Tetragonal Sc2NiPd from first principles

This crystal was derived from TiPd (Pmma) by replacing Ti by Sc, then making a 1 + 1 superlattice of Pd and Ni (100) planes.

Structure relaxed by PBEsol in the program VASP. Also run on that structure: the hybrid HSE06 (VASP) and r2SCAN (Quantum ESPRESSO). Relaxed separately: the machine-learned potential SevenNet-l3i5.

Computing times, on virtual CPUs of a shared Intel Xeon server
Method | k-points | One run
PBEsol (VASP) | 11×11×5 | not given
r2SCAN (Quantum ESPRESSO) | 11×11×5 | 7.6 min on 2 CPUs
OFR2 (VASP) | 11×11×5 | not given
HSE06 (VASP) | 12×12×6 | not given
RPA@r2SCAN (VASP) | n/a | not given
SevenNet-l3i5 | n/a | under 1 s on 1 CPU
One run is the wall time to compute the 4-atom cell from scratch, at fixed geometry with those k-points, plus any analysis of its bands, orbitals and charges, which differs between methods. HSE06 (VASP) takes its exact exchange from every second k-point along each axis. The RPA's time for a cell covers about twenty starts of its program, on the primitive cell and several k-meshes, which count as one run.

The properties listed below are for a state with no moment on Ni. HSE06 tends to make a metal's bands too wide and its moments too large, so a GGA is often nearer to measurement. The density of states is a broadened average over interpolated bands, and can be 20% or more from the value at the Fermi level itself. The k-mesh alone can make changes of about 3% in the density of states, so its trend here is hardly resolved.

data_Sc2NiPd
_symmetry_space_group_name_H-M 'P4/mmm'
_symmetry_Int_Tables_number 123
_cell_length_a 3.168
_cell_length_b 3.168
_cell_length_c 6.521
_cell_angle_alpha 90
_cell_angle_beta 90
_cell_angle_gamma 90
loop_
_atom_site_label
_atom_site_fract_x
_atom_site_fract_y
_atom_site_fract_z
Sc1 0.5 0.5 0.2611
Ni1 0 0 0.5
Pd1 0 0 0

At 0 K, PBEsol finds no imaginary vibration at the zone centre. The RPA's numerical error is about 5 meV per atom in a crystal with a clear gap and 15 in one without, or at times three times that, so it doesn't resolve smaller differences. Its formation energies count from magnetic elements whose own energies can be 0.1 to 0.2 eV per atom off. In RPA@r2SCAN (VASP), at the PBEsol geometry and so with some strain energy, this crystal's formation energy from the elements is −0.694 eV/atom.

Property | Method and value
Formation energy (eV/atom) | PBEsol gives −0.688, SevenNet-l3i5 gives −0.711
Volume per atom (Å³) | PBEsol gives 16.36, SevenNet-l3i5 gives 17.14
Bulk modulus (GPa) | PBEsol gives 121, SevenNet-l3i5 gives 103
Density of states within 0.4 eV of E_F (states/eV per atom) | PBEsol gives 0.71, HSE06 gives 0.43, r2SCAN gives 0.63
Shear modulus (GPa) | PBEsol gives 46, SevenNet-l3i5 gives 21
Debye temperature from elasticity (K) | PBEsol gives 352, SevenNet-l3i5 gives 243

It has no band gap in PBEsol. It has none in HSE06 either.